Relaxed structures: CdZn2Se3

Films of CdZn2Se3 with (010) faces were cut to different thicknesses. Each has the bulk's composition, and bare surfaces. Indices refer to the conventional cell of the ordered crystal (Cc). On the cubic axes of the simpler crystal in which Zn and Cd aren't told apart, (010) is of the type {110}. The in-plane lattice was held at the bulk's, and all atoms relaxed.

CdZn2Se3 (Cc), relaxed in HSE06:
{"group": "Cc", "cell": {"a": 7.153, "b": 12.422, "c": 7.137, "beta": 109.21}, "sites": [["Cd", "4a", 0.4999, 0.4135, 0.5], ["Se", "4a", 0.3637, 0.4072, 0.109], ["Se", "4a", 0.3664, 0.2395, 0.6292], ["Se", "4a", 0.3918, 0.0818, 0.1307], ["Zn", "4a", 0.4988, 0.2459, 0.9979], ["Zn", "4a", 0.4998, 0.0831, 0.4986]]}

CdZn2Se3 (Cc), relaxed in PBEsol:
{"group": "Cc", "cell": {"a": 7.071, "b": 12.284, "c": 7.053, "beta": 109.19}, "sites": [["Cd", "4a", 0.0001, 0.0866, 0.0004], ["Se", "4a", 0.3632, 0.4067, 0.1083], ["Se", "4a", 0.3659, 0.239, 0.6293], ["Se", "4a", 0.3927, 0.0817, 0.1311], ["Zn", "4a", 0.4989, 0.2457, 0.9977], ["Zn", "4a", 0.4995, 0.0831, 0.4985]]}

CdZn2Se3 (Cc), relaxed in r2SCAN+D4:
{"group": "Cc", "cell": {"a": 7.092, "b": 12.328, "c": 7.069, "beta": 109.13}, "sites": [["Cd", "4a", 0.0002, 0.0866, 0.001], ["Se", "4a", 0.3629, 0.4062, 0.1081], ["Se", "4a", 0.3655, 0.2386, 0.6292], ["Se", "4a", 0.3933, 0.0816, 0.1311], ["Zn", "4a", 0.4988, 0.2455, 0.9975], ["Zn", "4a", 0.4998, 0.0831, 0.4984]]}

The (010) surface of CdZn2Se3 (Cc), 6.1 Å film, relaxed in HSE06:
12
Lattice="7.1369 -0.001 0 -2.3525 6.7548 0 0 0 17.1363" pbc="T T F"
Se 2.478 0.927 6.409
Se 4.74 4.12 6.407
Zn 2.577 3.255 6.935
Cd -2.181 6.642 6.895
Se 1.019 4.369 8.427
Zn 3.396 0.135 8.569
Zn 5.788 3.512 8.567
Se 5.764 0.991 8.71
Cd 2.564 3.264 10.241
Zn -2.167 6.633 10.201
Se 2.348 0.743 10.729
Se 4.87 4.304 10.727

The (010) surface of CdZn2Se3 (Cc), 6.1 Å film, relaxed in PBEsol:
12
Lattice="7.053 0 0 -2.3239 6.6782 0 0 0 17.1363" pbc="T T F"
Se 2.463 0.915 6.415
Se 4.692 4.062 6.413
Zn 2.552 3.215 6.979
Cd -2.141 6.556 6.961
Se 0.987 4.335 8.414
Zn 3.337 0.147 8.569
Zn 5.702 3.486 8.567
Se 5.676 0.996 8.722
Cd 2.548 3.217 10.176
Zn -2.136 6.554 10.157
Se 2.327 0.723 10.723
Se 4.827 4.254 10.721

The (010) surface of CdZn2Se3 (Cc), 6.1 Å film, relaxed in r2SCAN:
12
Lattice="7.0965 0.0023 0 -2.336 6.7236 0 0 0 17.1363" pbc="T T F"
Se 2.474 0.928 6.415
Se 4.716 4.094 6.412
Cd -2.163 6.607 6.928
Zn 2.57 3.238 6.955
Se 1.004 4.359 8.406
Zn 3.369 0.142 8.569
Zn 5.749 3.505 8.567
Se 5.72 0.999 8.73
Cd 2.554 3.247 10.209
Zn -2.146 6.598 10.181
Se 2.336 0.731 10.724
Se 4.854 4.291 10.721

The (010) surface of CdZn2Se3 (Cc), 6.1 Å film, relaxed in r2SCAN+D4:
12
Lattice="7.0696 0.0027 0 -2.3268 6.6995 0 0 0 17.1363" pbc="T T F"
Se 2.469 0.92 6.411
Se 4.704 4.077 6.408
Cd -2.159 6.587 6.927
Zn 2.56 3.226 6.953
Se 1 4.345 8.404
Zn 3.353 0.144 8.569
Zn 5.724 3.495 8.567
Se 5.698 0.996 8.733
Cd 2.539 3.239 10.209
Zn -2.138 6.575 10.184
Se 2.333 0.726 10.729
Se 4.84 4.271 10.725

The (010) surface of CdZn2Se3 (Cc), 12.3 Å film, relaxed in HSE06:
24
Lattice="7.1369 -0.001 0 -2.3525 6.7548 0 0 0 23.2789" pbc="T T F"
Se 4.775 4.096 6.313
Se 2.521 0.895 6.38
Zn 2.664 3.203 6.989
Cd -2.098 6.574 6.971
Zn 5.888 3.426 8.38
Se 1.086 4.319 8.432
Zn 3.509 0.073 8.456
Se 5.828 0.958 8.71
Se 4.795 4.346 10.443
Se 2.322 0.771 10.565
Cd 2.318 3.428 10.627
Zn 7.077 0.051 10.674
Zn 3.508 0.051 12.605
Se 5.891 0.771 12.713
Cd 5.887 3.427 12.652
Se 1.226 4.346 12.836
Se 2.26 0.958 14.569
Zn 7.077 0.072 14.823
Se 4.655 4.318 14.847
Zn 2.32 3.426 14.899
Zn -0.904 3.203 16.29
Cd 1.47 6.574 16.308
Se 6.09 0.895 16.899
Se 1.206 4.097 16.966

The (010) surface of CdZn2Se3 (Cc), 12.3 Å film, relaxed in PBEsol:
24
Lattice="7.053 0 0 -2.3239 6.6782 0 0 0 23.2789" pbc="T T F"
Se 2.504 0.884 6.421
Se 4.723 4.042 6.351
Zn 2.644 3.16 7.074
Cd -2.056 6.486 7.069
Zn 5.812 3.393 8.409
Zn 3.46 0.077 8.489
Se 1.064 4.278 8.468
Se 5.747 0.958 8.76
Se 4.741 4.303 10.448
Se 2.292 0.758 10.572
Cd 2.288 3.389 10.638
Zn 6.991 0.055 10.689
Zn 3.464 0.055 12.59
Cd 5.815 3.389 12.641
Se 5.818 0.758 12.707
Se 1.215 4.303 12.831
Se 2.221 0.958 14.518
Zn 6.987 0.077 14.79
Se 4.59 4.278 14.811
Zn 2.286 3.393 14.87
Zn -0.882 3.16 16.205
Cd 1.47 6.486 16.209
Se 6.03 0.884 16.858
Se 1.197 4.042 16.928

The (010) surface of CdZn2Se3 (Cc), 12.3 Å film, relaxed in r2SCAN:
24
Lattice="7.0965 0.0023 0 -2.336 6.7236 0 0 0 23.2789" pbc="T T F"
Se 4.751 4.07 6.327
Se 2.518 0.895 6.4
Zn 2.66 3.183 7.025
Cd -2.076 6.536 7.016
Zn 5.853 3.416 8.389
Se 1.077 4.305 8.432
Zn 3.486 0.077 8.47
Se 5.787 0.966 8.739
Se 4.772 4.337 10.438
Se 2.307 0.761 10.568
Cd 2.3 3.414 10.629
Zn 7.034 0.056 10.681
Zn 3.486 0.055 12.597
Cd 5.848 3.415 12.65
Se 5.855 0.762 12.711
Se 1.224 4.336 12.841
Se 2.238 0.965 14.539
Zn 7.035 0.078 14.809
Se 4.625 4.306 14.847
Zn 2.305 3.415 14.89
Zn -0.888 3.182 16.254
Cd 1.472 6.537 16.262
Se 6.066 0.896 16.879
Se 1.203 4.069 16.952

The (010) surface of CdZn2Se3 (Cc), 12.3 Å film, relaxed in r2SCAN+D4:
24
Lattice="7.0696 0.0027 0 -2.3268 6.6995 0 0 0 23.2789" pbc="T T F"
Se 4.739 4.055 6.329
Se 2.512 0.887 6.404
Zn 2.652 3.171 7.034
Cd -2.072 6.515 7.031
Zn 5.831 3.407 8.394
Se 1.075 4.289 8.443
Zn 3.471 0.076 8.476
Se 5.762 0.966 8.753
Se 4.753 4.322 10.438
Se 2.297 0.758 10.568
Cd 2.29 3.402 10.636
Zn 7.007 0.057 10.688
Zn 3.472 0.056 12.591
Cd 5.824 3.403 12.643
Se 5.832 0.759 12.711
Se 1.218 4.321 12.841
Se 2.228 0.964 14.525
Zn 7.006 0.077 14.803
Se 4.61 4.29 14.835
Zn 2.296 3.406 14.885
Zn -0.882 3.169 16.245
Cd 1.463 6.516 16.248
Se 6.046 0.888 16.875
Se 1.204 4.054 16.949

The (010) surface of CdZn2Se3 (Cc), 18.4 Å film, relaxed in HSE06:
36
Lattice="7.1369 -0.001 0 -2.3525 6.7548 0 0 0 29.4215" pbc="T T F"
Se 4.801 4.076 6.283
Se 2.548 0.878 6.351
Cd -2.075 6.557 6.922
Zn 2.686 3.188 6.95
Zn 3.528 0.059 8.433
Zn 5.908 3.412 8.358
Se 1.107 4.305 8.39
Se 5.851 0.94 8.66
Se 4.826 4.323 10.429
Se 2.348 0.753 10.548
Zn 7.105 0.03 10.61
Cd 2.349 3.407 10.57
Zn 3.526 0.039 12.613
Se 5.9 0.766 12.633
Cd 5.905 3.415 12.67
Se 1.24 4.336 12.769
Se 2.289 0.933 14.573
Zn 7.106 0.037 14.662
Zn 2.362 3.415 14.759
Se 4.681 4.31 14.849
Se 5.984 0.958 16.653
Cd 3.513 0.038 16.751
Zn 5.918 3.416 16.809
Se 1.155 4.144 16.788
Zn 2.36 3.408 18.812
Cd 7.093 0.03 18.851
Se 4.741 4.13 18.874
Se 2.434 0.946 18.992
Se 1.106 4.318 20.761
Se 5.852 0.927 21.032
Zn 5.921 3.435 20.988
Zn 3.516 0.035 21.063
Cd 2.67 3.179 22.499
Zn -2.059 6.566 22.471
Se 2.409 0.699 23.138
Se 4.94 4.255 23.071

The (010) surface of CdZn2Se3 (Cc), 18.4 Å film, relaxed in PBEsol:
36
Lattice="7.053 0 0 -2.3239 6.6782 0 0 0 29.4215" pbc="T T F"
Se 2.531 0.866 6.428
Se 4.75 4.021 6.355
Zn 2.666 3.145 7.068
Cd -2.033 6.469 7.054
Zn 5.831 3.38 8.421
Zn 3.479 0.064 8.503
Se 1.084 4.264 8.458
Se 5.771 0.941 8.743
Se 4.773 4.281 10.468
Se 2.319 0.739 10.593
Cd 2.318 3.368 10.612
Zn 7.019 0.035 10.657
Zn 3.484 0.04 12.634
Se 5.829 0.753 12.659
Cd 5.832 3.378 12.693
Se 1.228 4.291 12.795
Se 2.26 0.926 14.567
Zn 7.025 0.037 14.662
Zn 2.336 3.376 14.759
Se 4.624 4.265 14.854
Se 5.917 0.952 16.627
Cd 3.468 0.039 16.729
Zn 5.848 3.379 16.787
Se 1.14 4.092 16.763
Cd 7.007 0.029 18.81
Zn 2.331 3.374 18.764
Se 4.684 4.078 18.828
Se 2.408 0.942 18.953
Se 1.082 4.28 20.679
Zn 5.844 3.403 20.918
Zn 3.467 0.041 21
Se 5.773 0.925 20.964
Cd 2.655 3.13 22.367
Zn -2.022 6.484 22.353
Se 4.896 4.205 22.993
Se 2.385 0.682 23.067

The (010) surface of CdZn2Se3 (Cc), 18.4 Å film, relaxed in r2SCAN:
36
Lattice="7.0965 0.0023 0 -2.336 6.7236 0 0 0 29.4215" pbc="T T F"
Se 4.778 4.05 6.309
Se 2.545 0.877 6.385
Zn 2.683 3.168 6.999
Cd -2.053 6.518 6.98
Zn 5.874 3.402 8.379
Se 1.098 4.291 8.402
Zn 3.506 0.062 8.462
Se 5.811 0.948 8.701
Se 4.804 4.314 10.436
Zn 7.063 0.035 10.629
Se 2.334 0.741 10.565
Cd 2.331 3.393 10.583
Zn 3.505 0.04 12.619
Se 5.866 0.757 12.642
Cd 5.866 3.403 12.681
Se 1.238 4.323 12.786
Se 2.272 0.937 14.561
Zn 7.066 0.042 14.66
Zn 2.35 3.403 14.762
Se 4.652 4.3 14.86
Se 5.954 0.963 16.636
Cd 3.486 0.04 16.741
Zn 5.885 3.403 16.802
Se 1.149 4.118 16.779
Cd 7.047 0.032 18.838
Zn 2.347 3.396 18.793
Se 4.714 4.104 18.856
Se 2.424 0.951 18.985
Se 1.094 4.309 20.72
Zn 3.494 0.039 21.042
Se 5.815 0.93 21.019
Zn 5.887 3.425 20.96
Cd 2.664 3.158 22.441
Zn -2.033 6.528 22.423
Se 4.925 4.24 23.037
Se 2.397 0.687 23.112

The (010) surface of CdZn2Se3 (Cc), 18.4 Å film, relaxed in r2SCAN+D4:
36
Lattice="7.0696 0.0027 0 -2.3268 6.6995 0 0 0 29.4215" pbc="T T F"
Se 4.766 4.034 6.323
Se 2.539 0.869 6.399
Zn 2.675 3.156 7.017
Cd -2.048 6.497 7.004
Zn 5.851 3.393 8.396
Se 1.096 4.275 8.423
Zn 3.491 0.062 8.479
Se 5.787 0.947 8.724
Se 4.787 4.299 10.448
Zn 7.036 0.036 10.644
Se 2.325 0.738 10.577
Cd 2.321 3.38 10.599
Zn 3.492 0.041 12.625
Se 5.843 0.755 12.65
Cd 5.842 3.391 12.687
Se 1.232 4.308 12.793
Se 2.264 0.934 14.56
Zn 7.041 0.042 14.66
Zn 2.343 3.39 14.762
Se 4.635 4.285 14.861
Se 5.931 0.96 16.628
Cd 3.471 0.04 16.735
Zn 5.863 3.392 16.797
Se 1.145 4.103 16.771
Cd 7.019 0.032 18.823
Zn 2.338 3.385 18.778
Se 4.697 4.089 18.844
Se 2.415 0.948 18.973
Se 1.088 4.296 20.697
Zn 5.863 3.413 20.942
Zn 3.48 0.042 21.026
Se 5.794 0.926 20.999
Cd 2.65 3.149 22.418
Zn -2.024 6.504 22.404
Se 4.911 4.22 23.022
Se 2.394 0.683 23.099
